Relaxed structures: GaSF

One point defect at a time was put into a sheet of GaSF: Ga vacancy; S vacancy. The perfect cell has 48 atoms. Its lattice was held, and the atoms relaxed.

A sheet of GaSF, relaxed in HSE06:
48
Lattice="14.5836 0 0 -7.2918 12.6297 0 0 0 15.7333" pbc="T T F"
F 0 2.105 6.54
F 3.646 2.105 6.54
F 7.292 2.105 6.54
F 10.938 2.105 6.54
F -1.823 5.262 6.54
F 1.823 5.262 6.54
F 5.469 5.262 6.54
F 9.115 5.262 6.54
F -3.646 8.42 6.54
F 0 8.42 6.54
F 3.646 8.42 6.54
F 7.292 8.42 6.54
F -5.469 11.577 6.54
F -1.823 11.577 6.54
F 1.823 11.577 6.54
F 5.469 11.577 6.54
Ga 0 2.105 8.258
Ga 3.646 2.105 8.258
Ga 7.292 2.105 8.258
Ga 10.938 2.105 8.258
Ga -1.823 5.262 8.258
Ga 1.823 5.262 8.258
Ga 5.469 5.262 8.258
Ga 9.115 5.262 8.258
Ga -3.646 8.42 8.258
Ga 0 8.42 8.258
Ga 3.646 8.42 8.258
Ga 7.292 8.42 8.258
Ga -5.469 11.577 8.258
Ga -1.823 11.577 8.258
Ga 1.823 11.577 8.258
Ga 5.469 11.577 8.258
S 0 0 9.232
S 3.646 0 9.232
S 7.292 0 9.232
S 10.938 0 9.232
S -1.823 3.157 9.232
S 1.823 3.157 9.232
S 5.469 3.157 9.232
S 9.115 3.157 9.232
S -3.646 6.315 9.232
S 0 6.315 9.232
S 3.646 6.315 9.232
S 7.292 6.315 9.232
S -5.469 9.472 9.232
S -1.823 9.472 9.232
S 1.823 9.472 9.232
S 5.469 9.472 9.232

A sheet of GaSF, relaxed in PBEsol:
48
Lattice="14.4668 0 0 -7.2334 12.5286 0 0 0 15.7333" pbc="T T F"
F 0 2.088 6.526
F 3.617 2.088 6.526
F 7.233 2.088 6.526
F 10.85 2.088 6.526
F -1.808 5.22 6.526
F 1.808 5.22 6.526
F 5.425 5.22 6.526
F 9.042 5.22 6.526
F -3.617 8.352 6.526
F 0 8.352 6.526
F 3.617 8.352 6.526
F 7.233 8.352 6.526
F -5.425 11.485 6.526
F -1.808 11.485 6.526
F 1.808 11.485 6.526
F 5.425 11.485 6.526
Ga 0 2.088 8.252
Ga 3.617 2.088 8.252
Ga 7.233 2.088 8.252
Ga 10.85 2.088 8.252
Ga -1.808 5.22 8.252
Ga 1.808 5.22 8.252
Ga 5.425 5.22 8.252
Ga 9.042 5.22 8.252
Ga -3.617 8.352 8.252
Ga 0 8.352 8.252
Ga 3.617 8.352 8.252
Ga 7.233 8.352 8.252
Ga -5.425 11.485 8.252
Ga -1.808 11.485 8.252
Ga 1.808 11.485 8.252
Ga 5.425 11.485 8.252
S 0 0 9.251
S 3.617 0 9.251
S 7.233 0 9.251
S 10.85 0 9.251
S -1.808 3.132 9.251
S 1.808 3.132 9.251
S 5.425 3.132 9.251
S 9.042 3.132 9.251
S -3.617 6.264 9.251
S 0 6.264 9.251
S 3.617 6.264 9.251
S 7.233 6.264 9.251
S -5.425 9.396 9.251
S -1.808 9.396 9.251
S 1.808 9.396 9.251
S 5.425 9.396 9.251

A sheet of GaSF, relaxed in r2SCAN+D3(BJ):
48
Lattice="14.4801 0 0 -7.2401 12.5401 0 0 0 15.7333" pbc="T T F"
F 0 2.09 6.536
F 3.62 2.09 6.536
F 7.24 2.09 6.536
F 10.86 2.09 6.536
F -1.81 5.225 6.536
F 1.81 5.225 6.536
F 5.43 5.225 6.536
F 9.05 5.225 6.536
F -3.62 8.36 6.536
F 0 8.36 6.536
F 3.62 8.36 6.536
F 7.24 8.36 6.536
F -5.43 11.495 6.536
F -1.81 11.495 6.536
F 1.81 11.495 6.536
F 5.43 11.495 6.536
Ga 0 2.09 8.255
Ga 3.62 2.09 8.255
Ga 7.24 2.09 8.255
Ga 10.86 2.09 8.255
Ga -1.81 5.225 8.255
Ga 1.81 5.225 8.255
Ga 5.43 5.225 8.255
Ga 9.05 5.225 8.255
Ga -3.62 8.36 8.255
Ga 0 8.36 8.255
Ga 3.62 8.36 8.255
Ga 7.24 8.36 8.255
Ga -5.43 11.495 8.255
Ga -1.81 11.495 8.255
Ga 1.81 11.495 8.255
Ga 5.43 11.495 8.255
S 0 0 9.239
S 3.62 0 9.239
S 7.24 0 9.239
S 10.86 0 9.239
S -1.81 3.135 9.239
S 1.81 3.135 9.239
S 5.43 3.135 9.239
S 9.05 3.135 9.239
S -3.62 6.27 9.239
S 0 6.27 9.239
S 3.62 6.27 9.239
S 7.24 6.27 9.239
S -5.43 9.405 9.239
S -1.81 9.405 9.239
S 1.81 9.405 9.239
S 5.43 9.405 9.239

A neutral Ga vacancy in a sheet of GaSF, 48-atom cell, spin-polarized, relaxed in HSE06:
47
Lattice="14.5836 0 0 -7.2918 12.6297 0 0 0 15.7333" pbc="T T F"
F 0 8.38 6.45
F -1.857 11.597 6.45
F 1.857 11.597 6.45
F 7.292 2.113 6.456
F 3.492 2.184 6.535
F 11.092 2.184 6.535
F -1.814 5.089 6.535
F 1.814 5.089 6.535
F 5.486 5.272 6.471
F 9.097 5.272 6.471
F -3.653 8.416 6.456
F 3.653 8.416 6.456
F 7.292 8.4 6.471
F -5.614 11.671 6.535
F 5.614 11.671 6.535
Ga 3.593 2.125 8.249
Ga 7.292 2.105 8.175
Ga 10.991 2.125 8.249
Ga -1.814 5.206 8.249
Ga 1.814 5.206 8.249
Ga 5.47 5.263 8.19
Ga 9.114 5.263 8.19
Ga -3.646 8.42 8.175
Ga 0 8.408 8.17
Ga 3.646 8.42 8.175
Ga 7.292 8.419 8.19
Ga -5.513 11.613 8.249
Ga -1.833 11.583 8.17
Ga 1.833 11.583 8.17
Ga 5.513 11.613 8.249
F 0 2.105 8.5
S -1.819 9.474 9.136
S 1.819 9.474 9.136
S 0 12.626 9.136
S 3.645 0 9.17
S 10.938 0 9.17
S 5.473 3.158 9.159
S 9.11 3.158 9.159
S -3.648 6.319 9.159
S 0 6.314 9.17
S 3.648 6.319 9.159
S 7.292 6.315 9.167
S -5.467 9.468 9.159
S 5.467 9.468 9.159
S 1.913 3.209 9.413
S 12.671 3.209 9.413
S 7.292 12.526 9.413

A neutral Ga vacancy in a sheet of GaSF, 48-atom cell, spin-polarized, relaxed in PBEsol:
47
Lattice="14.4668 0 0 -7.2334 12.5286 0 0 0 15.7333" pbc="T T F"
F 7.233 2.102 6.471
F 3.528 2.151 6.505
F 10.939 2.151 6.505
F -1.818 5.112 6.505
F 1.818 5.112 6.505
F 5.439 5.228 6.481
F 9.028 5.228 6.481
F -3.628 8.346 6.471
F 0 8.344 6.451
F 3.628 8.346 6.471
F 7.233 8.337 6.481
F -5.524 11.53 6.505
F -1.816 11.489 6.451
F 1.816 11.489 6.451
F 5.524 11.53 6.505
Ga 3.571 2.107 8.231
Ga 7.233 2.088 8.197
Ga 10.896 2.107 8.231
Ga -1.801 5.171 8.231
Ga 1.801 5.171 8.231
Ga 5.426 5.221 8.208
Ga 9.041 5.221 8.208
Ga 0 8.345 8.177
Ga -3.617 8.352 8.197
Ga 3.617 8.352 8.197
Ga 7.233 8.352 8.208
Ga -5.464 11.515 8.231
Ga -1.815 11.488 8.177
Ga 1.815 11.488 8.177
Ga 5.464 11.515 8.231
F 0 2.088 8.29
S 3.616 0 9.186
S 10.851 0 9.186
S 5.423 3.131 9.201
S 9.044 3.131 9.201
S -3.614 6.263 9.201
S 0 6.263 9.186
S 3.614 6.263 9.201
S 7.233 6.264 9.21
S -5.425 9.399 9.201
S -1.803 9.399 9.177
S 1.803 9.399 9.177
S 5.425 9.399 9.201
S 0 12.523 9.177
S 1.854 3.159 9.348
S 12.613 3.159 9.348
S 7.233 12.476 9.348

A neutral Ga vacancy in a sheet of GaSF, 48-atom cell, spin-polarized, relaxed in r2SCAN:
47
Lattice="14.5212 0 0 -7.2606 12.5757 0 0 0 15.7333" pbc="T T F"
F 7.261 2.11 6.471
F 3.515 2.165 6.527
F 11.006 2.165 6.527
F -1.818 5.106 6.527
F 1.818 5.106 6.527
F 5.463 5.25 6.482
F 9.058 5.25 6.482
F -3.643 8.377 6.471
F 0 8.356 6.46
F 3.643 8.377 6.471
F 7.261 8.364 6.482
F -1.839 11.541 6.46
F 1.839 11.541 6.46
F -5.563 11.593 6.527
F 5.563 11.593 6.527
Ga 3.581 2.115 8.245
Ga 7.261 2.099 8.191
Ga 10.94 2.115 8.245
Ga -1.807 5.188 8.245
Ga 1.807 5.188 8.245
Ga 5.448 5.241 8.202
Ga 9.073 5.241 8.202
Ga -3.633 8.382 8.191
Ga 0 8.37 8.181
Ga 3.633 8.382 8.191
Ga 7.261 8.381 8.202
Ga -1.827 11.535 8.181
Ga 1.827 11.535 8.181
Ga -5.486 11.561 8.245
Ga 5.486 11.561 8.245
F 0 2.096 8.268
S 3.625 0.003 9.18
S 10.896 0.003 9.18
S 5.445 3.148 9.18
S 9.076 3.148 9.18
S 0 6.282 9.18
S 3.633 6.286 9.18
S 7.261 6.288 9.189
S 10.888 6.286 9.18
S -1.812 9.434 9.153
S 1.812 9.434 9.153
S 5.449 9.43 9.18
S 9.073 9.43 9.18
S 0 12.572 9.153
S 1.863 3.172 9.363
S 12.658 3.172 9.363
S 7.261 12.52 9.363

A neutral Ga vacancy in a sheet of GaSF, 48-atom cell, spin-polarized, relaxed in r2SCAN+D3(BJ):
47
Lattice="14.4801 0 0 -7.2401 12.5401 0 0 0 15.7333" pbc="T T F"
F 7.24 2.098 6.464
F 3.49 2.156 6.534
F 10.99 2.156 6.534
F -1.803 5.079 6.534
F 1.803 5.079 6.534
F 5.445 5.234 6.47
F 9.035 5.234 6.47
F 0 8.325 6.461
F 7.24 8.343 6.47
F -3.627 8.356 6.464
F 3.627 8.356 6.464
F -1.841 11.513 6.461
F 1.841 11.513 6.461
F -5.552 11.574 6.534
F 5.552 11.574 6.534
Ga 7.24 2.09 8.184
Ga 5.431 5.225 8.19
Ga 9.05 5.225 8.19
Ga 0 8.348 8.181
Ga -3.62 8.36 8.184
Ga 3.62 8.36 8.184
Ga 7.24 8.36 8.19
Ga -1.821 11.501 8.181
Ga 1.821 11.501 8.181
F 0 2.09 8.264
Ga 3.565 2.106 8.25
Ga 10.915 2.106 8.25
Ga -1.796 5.17 8.25
Ga 1.796 5.17 8.25
Ga -5.471 11.535 8.25
Ga 5.471 11.535 8.25
S 3.619 0.001 9.192
S 10.861 0.001 9.192
S 5.43 3.135 9.173
S 9.05 3.135 9.173
S -3.62 6.271 9.173
S 0 6.269 9.192
S 3.62 6.271 9.173
S 7.24 6.27 9.18
S -5.43 9.405 9.173
S -1.808 9.406 9.157
S 1.808 9.406 9.157
S 5.43 9.405 9.173
S 0 12.538 9.157
S 1.853 3.16 9.377
S 12.627 3.16 9.377
S 7.24 12.491 9.377

A neutral S vacancy in a sheet of GaSF, 48-atom cell, relaxed in HSE06:
47
Lattice="14.5836 0 0 -7.2918 12.6297 0 0 0 15.7333" pbc="T T F"
F 0 1.912 6.493
F 3.706 2.14 6.539
F 10.877 2.14 6.539
F 7.292 8.35 6.539
F -5.636 11.674 6.493
F 5.636 11.674 6.493
F 7.292 2.132 6.554
F -1.799 5.215 6.555
F 1.799 5.215 6.555
F 5.492 5.249 6.554
F 9.091 5.249 6.554
F 0 8.42 6.583
F -3.675 8.465 6.555
F 3.675 8.465 6.555
F -1.876 11.58 6.555
F 1.876 11.58 6.555
Ga 0 1.83 8.212
Ga -5.707 11.715 8.212
Ga 5.707 11.715 8.212
Ga 3.643 2.103 8.256
Ga 7.292 2.111 8.272
Ga 10.941 2.103 8.256
Ga -1.799 5.218 8.273
Ga 1.799 5.218 8.273
Ga 5.474 5.259 8.272
Ga 9.11 5.259 8.272
Ga 0 8.42 8.301
Ga 7.292 8.424 8.256
Ga -3.673 8.463 8.273
Ga 3.673 8.463 8.273
Ga -1.873 11.579 8.273
Ga 1.873 11.579 8.273
S -1.764 3.06 9.199
S 1.764 3.06 9.199
S -3.639 6.319 9.215
S 3.639 6.319 9.215
S -5.524 9.572 9.199
S 5.524 9.572 9.199
S -3.759 12.627 9.199
S 0 12.622 9.215
S 3.759 12.627 9.199
S 5.461 3.153 9.253
S 9.123 3.153 9.253
S 0 6.298 9.26
S 7.292 6.324 9.253
S -1.837 9.481 9.26
S 1.837 9.481 9.26

A neutral S vacancy in a sheet of GaSF, 48-atom cell, relaxed in PBEsol:
47
Lattice="14.4668 0 0 -7.2334 12.5286 0 0 0 15.7333" pbc="T T F"
F 0 1.882 6.488
F 3.665 2.116 6.527
F 7.233 2.111 6.53
F 10.802 2.116 6.527
F -1.787 5.165 6.544
F 1.787 5.165 6.544
F 5.445 5.209 6.53
F 9.022 5.209 6.53
F 7.233 8.297 6.527
F -3.654 8.398 6.544
F 3.654 8.398 6.544
F -1.866 11.494 6.544
F 1.866 11.494 6.544
F -5.604 11.588 6.488
F 5.604 11.588 6.488
F 0 8.352 6.567
Ga 0 1.793 8.216
Ga -5.681 11.632 8.216
Ga 5.681 11.632 8.216
Ga 3.612 2.085 8.253
Ga 7.233 2.093 8.256
Ga 10.855 2.085 8.253
Ga -1.784 5.172 8.27
Ga 1.784 5.172 8.27
Ga 5.429 5.218 8.256
Ga 9.038 5.218 8.256
Ga -3.647 8.398 8.27
Ga 0 8.352 8.293
Ga 3.647 8.398 8.27
Ga 7.233 8.358 8.253
Ga -1.863 11.488 8.27
Ga 1.863 11.488 8.27
S -1.746 3.031 9.222
S 1.746 3.031 9.222
S -3.612 6.267 9.232
S 3.612 6.267 9.232
S -5.481 9.501 9.222
S 5.481 9.501 9.222
S -3.735 12.525 9.222
S 0 12.523 9.232
S 3.735 12.525 9.222
S 5.419 3.128 9.262
S 9.048 3.128 9.262
S 0 6.248 9.278
S 7.233 6.272 9.262
S -1.822 9.404 9.278
S 1.822 9.404 9.278

A neutral S vacancy in a sheet of GaSF, 48-atom cell, relaxed in r2SCAN:
47
Lattice="14.5212 0 0 -7.2606 12.5757 0 0 0 15.7333" pbc="T T F"
F 0 1.882 6.502
F 3.691 2.131 6.537
F 7.261 2.129 6.548
F 10.83 2.131 6.537
F -1.788 5.189 6.55
F 1.788 5.189 6.55
F 5.474 5.223 6.548
F 9.047 5.223 6.548
F 7.261 8.313 6.537
F -3.661 8.433 6.55
F 3.661 8.433 6.55
F -1.873 11.53 6.55
F 1.873 11.53 6.55
F -5.631 11.635 6.502
F 5.631 11.635 6.502
F 0 8.384 6.579
Ga 0 1.803 8.223
Ga -5.699 11.674 8.223
Ga 5.699 11.674 8.223
Ga 3.628 2.095 8.256
Ga 7.261 2.103 8.267
Ga 10.893 2.095 8.256
Ga -1.789 5.194 8.269
Ga 1.789 5.194 8.269
Ga 5.452 5.236 8.267
Ga 9.069 5.236 8.267
Ga -3.658 8.429 8.269
Ga 0 8.384 8.299
Ga 3.658 8.429 8.269
Ga 7.261 8.387 8.256
Ga -1.868 11.529 8.269
Ga 1.868 11.529 8.269
S -1.756 3.046 9.203
S 1.756 3.046 9.203
S -3.624 6.292 9.213
S 3.624 6.292 9.213
S -5.501 9.532 9.203
S 5.501 9.532 9.203
S -3.745 12.573 9.203
S 0 12.568 9.213
S 3.745 12.573 9.203
S 5.438 3.14 9.255
S 9.083 3.14 9.255
S 0 6.271 9.263
S 7.261 6.296 9.255
S -1.83 9.44 9.263
S 1.83 9.44 9.263

A neutral S vacancy in a sheet of GaSF, 48-atom cell, relaxed in r2SCAN+D3(BJ):
47
Lattice="14.4801 0 0 -7.2401 12.5401 0 0 0 15.7333" pbc="T T F"
F 0 1.879 6.498
F 3.69 2.131 6.537
F 10.79 2.131 6.537
F -1.782 5.176 6.547
F 1.782 5.176 6.547
F 7.24 8.279 6.537
F -3.648 8.409 6.547
F 3.648 8.409 6.547
F -1.867 11.495 6.547
F 1.867 11.495 6.547
F -5.612 11.6 6.498
F 5.612 11.6 6.498
F 7.24 2.129 6.551
F 5.464 5.205 6.551
F 9.016 5.205 6.551
F 0 8.36 6.579
Ga 0 1.792 8.219
Ga -5.688 11.644 8.219
Ga 5.688 11.644 8.219
Ga 3.62 2.09 8.256
Ga 7.24 2.099 8.27
Ga 10.86 2.09 8.256
Ga -1.784 5.178 8.266
Ga 1.784 5.178 8.266
Ga 5.438 5.221 8.27
Ga 9.042 5.221 8.27
Ga -3.647 8.406 8.266
Ga 0 8.36 8.298
Ga 3.647 8.406 8.266
Ga 7.24 8.361 8.256
Ga -1.864 11.496 8.266
Ga 1.864 11.496 8.266
S -1.749 3.036 9.203
S 1.749 3.036 9.203
S -3.613 6.274 9.215
S 3.613 6.274 9.215
S -5.486 9.508 9.203
S 5.486 9.508 9.203
S -3.737 12.537 9.203
S 0 12.532 9.215
S 3.737 12.537 9.203
S 5.423 3.131 9.265
S 9.057 3.131 9.265
S 0 6.253 9.266
S 7.24 6.278 9.265
S -1.825 9.414 9.266
S 1.825 9.414 9.266
